Crystal record: TaSn2Pt2Se10 (C2/m)

The starting structure is that of PtSe2 (P-3m1), with 2/5 of the Pt replaced by Sn and 1/5 of the Pt replaced by Ta in one ordered arrangement.

r2SCAN+D3(BJ): meta-GGA DFT (VASP), gave the structure
rev-vdW-DF2: plane-wave DFT (VASP), relaxed for itself

Computing times, on virtual CPUs of a shared Intel Xeon server
Method | k-points | One run
r2SCAN+D3(BJ) (VASP) | 8×6×8 | not given
r2SCAN+D3(BJ) (GPAW) | 8×6×8 | 96 min on 8 CPUs
rev-vdW-DF2 (VASP) | 8×6×8 | not given
SCAN+rVV10 (VASP) | 8×6×8 | not given
One run is the wall time to compute the 15-atom cell from scratch, at fixed geometry with those k-points, plus any analysis of its bands, orbitals and charges, which differs between methods.

A machine-learned potential finds that this structure, once disturbed, distorts and gains at least 13 meV per atom. The density of states is a broadened average over interpolated bands, and can be 20% or more from the value at the Fermi level itself.

data_TaSn2Pt2Se10
_symmetry_space_group_name_H-M 'C2/m'
_symmetry_Int_Tables_number 12
_cell_length_a 32.03
_cell_length_b 3.744
_cell_length_c 5.948
_cell_angle_alpha 90
_cell_angle_beta 90.48
_cell_angle_gamma 90
loop_
_atom_site_label
_atom_site_fract_x
_atom_site_fract_y
_atom_site_fract_z
Se1 0.373 0 0.2224
Se2 0.1594 0 0.2642
Se3 0.0326 0 0.7481
Se4 0.5661 0 0.246
Se5 0.231 0 0.7366
Sn1 0.6986 0 0.0155
Ta1 0 0.5 0
Pt1 0.0973 0 0.0074

Property | r2SCAN+D3(BJ) | rev-vdW-DF2
Formation energy (eV/atom) | −0.490 | −0.399
Volume per atom (Å³) | 23.77 | 23.49
Density of states within 0.4 eV of E_F (states/eV per atom) | 0.29 | 0.35

It has no band gap in r2SCAN+D3(BJ), and the states at the Fermi level are mainly Ta d, Pt d and Se p.